Relaxed structures: C16H12N8Se2

Hydrostatic pressure was applied to C16H12N8Se2. The atoms and the lattice relaxed at each pressure.

C16H12N8Se2 (P-1), relaxed in HSE06+D3 (VASP):
{"group": "P-1", "cell": {"a": 5.593, "b": 7.802, "c": 9.831, "alpha": 91.0, "beta": 93.1, "gamma": 105.51}, "sites": [["C", "2i", 0.0013, 0.9176, 0.7457], ["C", "2i", 0.1603, 0.8294, 0.5446], ["C", "2i", 0.1953, 0.9395, 0.6601], ["C", "2i", 0.2153, 0.2154, 0.2846], ["C", "2i", 0.2328, 0.3235, 0.4015], ["C", "2i", 0.3245, 0.7468, 0.0335], ["C", "2i", 0.4596, 0.4686, 0.4352], ["C", "2i", 0.4827, 0.3917, 0.7852], ["H", "2i", 0.0191, 0.0039, 0.8353], ["H", "2i", 0.2136, 0.7989, 0.9602], ["H", "2i", 0.2149, 0.4068, 0.6429], ["H", "2i", 0.3043, 0.8435, 0.4728], ["H", "2i", 0.3656, 0.236, 0.2169], ["H", "2i", 0.3692, 0.0399, 0.6819], ["N", "2i", 0.0471, 0.298, 0.486], ["N", "2i", 0.3321, 0.312, 0.8756], ["N", "2i", 0.3974, 0.4641, 0.6738], ["N", "2i", 0.4417, 0.2358, 0.9754], ["Se", "2i", 0.1873, 0.6186, 0.1815]]}

C16H12N8Se2 (P-1), at 1.5 GPa, relaxed in HSE06+D3 (VASP):
{"group": "P-1", "cell": {"a": 5.422, "b": 7.357, "c": 9.65, "alpha": 92.65, "beta": 92.18, "gamma": 103.09}, "sites": [["C", "2i", 0.0143, 0.9295, 0.7506], ["C", "2i", 0.1698, 0.8338, 0.5393], ["C", "2i", 0.208, 0.2029, 0.2804], ["C", "2i", 0.2101, 0.9464, 0.6606], ["C", "2i", 0.229, 0.3163, 0.4023], ["C", "2i", 0.3086, 0.7492, 0.0303], ["C", "2i", 0.4587, 0.4645, 0.4344], ["C", "2i", 0.4874, 0.3982, 0.7902], ["H", "2i", 0.0358, 0.0195, 0.8441], ["H", "2i", 0.1925, 0.8046, 0.9577], ["H", "2i", 0.2118, 0.4119, 0.6463], ["H", "2i", 0.3133, 0.8462, 0.463], ["H", "2i", 0.3592, 0.2197, 0.209], ["H", "2i", 0.3885, 0.0457, 0.6833], ["N", "2i", 0.0424, 0.2943, 0.4916], ["N", "2i", 0.3358, 0.3155, 0.8818], ["N", "2i", 0.3964, 0.4726, 0.6779], ["N", "2i", 0.4517, 0.2339, 0.9805], ["Se", "2i", 0.1736, 0.6137, 0.1783]]}

C16H12N8Se2 (P-1), at 1.5 GPa, relaxed in rVV10 (our DFT code):
{"group": "P-1", "cell": {"a": 5.418, "b": 7.222, "c": 9.71, "alpha": 93.34, "beta": 91.81, "gamma": 102.29}, "sites": [["C", "2i", 0.0221, 0.934, 0.7521], ["C", "2i", 0.1748, 0.8358, 0.5372], ["C", "2i", 0.2027, 0.1978, 0.2793], ["C", "2i", 0.2177, 0.9494, 0.6603], ["C", "2i", 0.2265, 0.3142, 0.4025], ["C", "2i", 0.3045, 0.7506, 0.0277], ["C", "2i", 0.4571, 0.4629, 0.4341], ["C", "2i", 0.4898, 0.4012, 0.7918], ["H", "2i", 0.0452, 0.0255, 0.8466], ["H", "2i", 0.1885, 0.8075, 0.9549], ["H", "2i", 0.2115, 0.4123, 0.6471], ["H", "2i", 0.3172, 0.848, 0.4593], ["H", "2i", 0.3536, 0.2126, 0.2068], ["H", "2i", 0.3978, 0.0485, 0.6833], ["N", "2i", 0.0397, 0.2932, 0.4942], ["N", "2i", 0.3368, 0.3188, 0.8842], ["N", "2i", 0.397, 0.4756, 0.679], ["N", "2i", 0.4539, 0.2342, 0.9832], ["Se", "2i", 0.1638, 0.6118, 0.1766]]}

C16H12N8Se2 (P-1), at 1.5 GPa, relaxed in r2SCAN+D3(BJ) (our DFT code):
{"group": "P-1", "cell": {"a": 5.4, "b": 7.229, "c": 9.636, "alpha": 93.62, "beta": 91.98, "gamma": 102.52}, "sites": [["C", "2i", 0.0178, 0.9355, 0.7536], ["C", "2i", 0.1722, 0.8363, 0.5396], ["C", "2i", 0.2061, 0.1966, 0.2786], ["C", "2i", 0.2138, 0.9507, 0.6628], ["C", "2i", 0.2282, 0.313, 0.402], ["C", "2i", 0.3055, 0.7483, 0.0317], ["C", "2i", 0.4581, 0.4621, 0.434], ["C", "2i", 0.4882, 0.4034, 0.7906], ["H", "2i", 0.0403, 0.0269, 0.8484], ["H", "2i", 0.189, 0.8052, 0.9598], ["H", "2i", 0.2113, 0.4142, 0.6459], ["H", "2i", 0.3152, 0.8477, 0.4626], ["H", "2i", 0.3577, 0.212, 0.2072], ["H", "2i", 0.3932, 0.05, 0.6864], ["N", "2i", 0.0412, 0.2927, 0.4925], ["N", "2i", 0.3365, 0.3201, 0.8823], ["N", "2i", 0.3957, 0.4782, 0.6786], ["N", "2i", 0.4537, 0.2356, 0.9796], ["Se", "2i", 0.1697, 0.6094, 0.1788]]}

C16H12N8Se2 (P-1), at 3 GPa, relaxed in HSE06+D3 (VASP):
{"group": "P-1", "cell": {"a": 5.329, "b": 7.129, "c": 9.518, "alpha": 93.43, "beta": 91.96, "gamma": 101.84}, "sites": [["C", "2i", 0.0223, 0.9369, 0.7532], ["C", "2i", 0.1759, 0.8359, 0.5367], ["C", "2i", 0.2037, 0.1948, 0.2783], ["C", "2i", 0.219, 0.9507, 0.6609], ["C", "2i", 0.2264, 0.312, 0.4025], ["C", "2i", 0.2993, 0.7516, 0.0292], ["C", "2i", 0.4584, 0.4616, 0.4338], ["C", "2i", 0.4889, 0.4029, 0.7931], ["H", "2i", 0.0459, 0.0295, 0.8488], ["H", "2i", 0.1796, 0.81, 0.9575], ["H", "2i", 0.2091, 0.417, 0.648], ["H", "2i", 0.3191, 0.8466, 0.458], ["H", "2i", 0.3557, 0.2088, 0.205], ["H", "2i", 0.4001, 0.0496, 0.6842], ["N", "2i", 0.0391, 0.2927, 0.4943], ["N", "2i", 0.3376, 0.3183, 0.8858], ["N", "2i", 0.3949, 0.4801, 0.6805], ["N", "2i", 0.4581, 0.2321, 0.9832], ["Se", "2i", "1/6", 0.6102, 0.1768]]}

C16H12N8Se2 (P-1), at 3 GPa, relaxed in rVV10 (our DFT code):
{"group": "P-1", "cell": {"a": 5.343, "b": 7.008, "c": 9.605, "alpha": 94.23, "beta": 91.4, "gamma": 101.05}, "sites": [["C", "2i", 0.0281, 0.9391, 0.7549], ["C", "2i", 0.1785, 0.8375, 0.5345], ["C", "2i", 0.2, 0.1909, 0.2771], ["C", "2i", 0.2245, 0.9516, 0.661], ["C", "2i", 0.2255, 0.3102, 0.4029], ["C", "2i", 0.2975, 0.7537, 0.0283], ["C", "2i", 0.4573, 0.46, 0.4338], ["C", "2i", 0.491, 0.4059, 0.7941], ["H", "2i", 0.0534, 0.0321, 0.8517], ["H", "2i", 0.1787, 0.8138, 0.9568], ["H", "2i", 0.2097, 0.4165, 0.6485], ["H", "2i", 0.3201, 0.8489, 0.4542], ["H", "2i", 0.3517, 0.2028, 0.203], ["H", "2i", 0.407, 0.0494, 0.6847], ["N", "2i", 0.0385, 0.2912, 0.4971], ["N", "2i", 0.338, 0.3208, 0.8866], ["N", "2i", 0.3955, 0.4824, 0.6812], ["N", "2i", 0.4583, 0.2311, 0.984], ["Se", "2i", 0.1587, 0.6079, 0.1756]]}

C16H12N8Se2 (P-1), at 3 GPa, relaxed in r2SCAN+D3(BJ) (our DFT code):
{"group": "P-1", "cell": {"a": 5.319, "b": 7.003, "c": 9.529, "alpha": 94.55, "beta": 91.63, "gamma": 101.21}, "sites": [["C", "2i", 0.0266, 0.9405, 0.7566], ["C", "2i", 0.1765, 0.8379, 0.5362], ["C", "2i", 0.2012, 0.1901, 0.276], ["C", "2i", 0.2225, 0.9528, 0.6629], ["C", "2i", 0.226, 0.3094, 0.4022], ["C", "2i", 0.2958, 0.7509, 0.0314], ["C", "2i", 0.4578, 0.4596, 0.4336], ["C", "2i", 0.491, 0.4073, 0.7931], ["H", "2i", 0.0521, 0.0335, 0.8537], ["H", "2i", 0.176, 0.8101, 0.9602], ["H", "2i", 0.2102, 0.4176, 0.6475], ["H", "2i", 0.3182, 0.8485, 0.4564], ["H", "2i", 0.3529, 0.2027, 0.2024], ["H", "2i", 0.4045, 0.0509, 0.687], ["N", "2i", 0.0396, 0.2909, 0.4957], ["N", "2i", 0.3398, 0.322, 0.8854], ["N", "2i", 0.3953, 0.484, 0.6809], ["N", "2i", 0.4608, 0.2334, 0.9813], ["Se", "2i", 0.1624, 0.6064, 0.1776]]}

C16H12N8Se2 (P-1), at 4.5 GPa, relaxed in HSE06+D3 (VASP):
{"group": "P-1", "cell": {"a": 5.261, "b": 6.94, "c": 9.441, "alpha": 94.3, "beta": 91.49, "gamma": 100.65}, "sites": [["C", "2i", 0.0283, 0.9401, 0.7554], ["C", "2i", 0.1786, 0.8369, 0.5336], ["C", "2i", 0.2004, 0.1904, 0.2761], ["C", "2i", 0.2248, 0.9519, 0.6606], ["C", "2i", 0.225, 0.3096, 0.4028], ["C", "2i", 0.2922, 0.7526, 0.0287], ["C", "2i", 0.4582, 0.4599, 0.4335], ["C", "2i", 0.491, 0.4061, 0.795], ["H", "2i", 0.0542, 0.034, 0.853], ["H", "2i", 0.1703, 0.8124, 0.9572], ["H", "2i", 0.2081, 0.4195, 0.6496], ["H", "2i", 0.3204, 0.8475, 0.4523], ["H", "2i", 0.3524, 0.2022, 0.2008], ["H", "2i", 0.4077, 0.0499, 0.6842], ["N", "2i", 0.0383, 0.2914, 0.4973], ["N", "2i", 0.3394, 0.3193, 0.8876], ["N", "2i", 0.3945, 0.4844, 0.6824], ["N", "2i", 0.4627, 0.2303, 0.9842], ["Se", "2i", 0.1609, 0.6066, 0.1752]]}

C16H12N8Se2 (P-1), at 4.5 GPa, relaxed in rVV10 (our DFT code):
{"group": "P-1", "cell": {"a": 5.288, "b": 6.837, "c": 9.546, "alpha": 95.1, "beta": 90.96, "gamma": 99.95}, "sites": [["C", "2i", 0.0344, 0.941, 0.757], ["C", "2i", 0.1804, 0.838, 0.5316], ["C", "2i", 0.1967, 0.1869, 0.2749], ["C", "2i", 0.2248, 0.3076, 0.4031], ["C", "2i", 0.2301, 0.9514, 0.6607], ["C", "2i", 0.2906, 0.7551, 0.0288], ["C", "2i", 0.4572, 0.4583, 0.4334], ["C", "2i", 0.4933, 0.4086, 0.7953], ["H", "2i", 0.0623, 0.0344, 0.8558], ["H", "2i", 0.1694, 0.8161, 0.9577], ["H", "2i", 0.2097, 0.4178, 0.6498], ["H", "2i", 0.3202, 0.8495, 0.449], ["H", "2i", 0.3479, 0.1966, 0.1988], ["H", "2i", 0.4146, 0.0474, 0.6848], ["N", "2i", 0.0387, 0.2898, 0.4997], ["N", "2i", 0.3404, 0.3218, 0.8878], ["N", "2i", 0.3954, 0.4864, 0.6827], ["N", "2i", 0.4632, 0.2294, 0.9842], ["Se", "2i", 0.1536, 0.6051, 0.1747]]}

C16H12N8Se2 (P-1), at 4.5 GPa, relaxed in r2SCAN+D3(BJ) (our DFT code):
{"group": "P-1", "cell": {"a": 5.257, "b": 6.841, "c": 9.458, "alpha": 95.22, "beta": 91.32, "gamma": 100.22}, "sites": [["C", "2i", 0.0324, 0.9436, 0.7585], ["C", "2i", 0.1799, 0.8393, 0.5338], ["C", "2i", 0.1982, 0.1853, 0.2742], ["C", "2i", 0.2249, 0.3065, 0.4025], ["C", "2i", 0.2286, 0.954, 0.6629], ["C", "2i", 0.2895, 0.7528, 0.0312], ["C", "2i", 0.4576, 0.4576, 0.4333], ["C", "2i", 0.4923, 0.4104, 0.7948], ["H", "2i", 0.0602, 0.0372, 0.8575], ["H", "2i", 0.167, 0.8132, 0.9605], ["H", "2i", 0.2088, 0.4199, 0.6485], ["H", "2i", 0.3206, 0.8497, 0.4519], ["H", "2i", 0.3501, 0.196, 0.1989], ["H", "2i", 0.4127, 0.0509, 0.6876], ["N", "2i", 0.0385, 0.2892, 0.4981], ["N", "2i", 0.3409, 0.3233, 0.8873], ["N", "2i", 0.3943, 0.4885, 0.6826], ["N", "2i", 0.4647, 0.2312, 0.9823], ["Se", "2i", 0.1575, 0.6039, 0.1764]]}
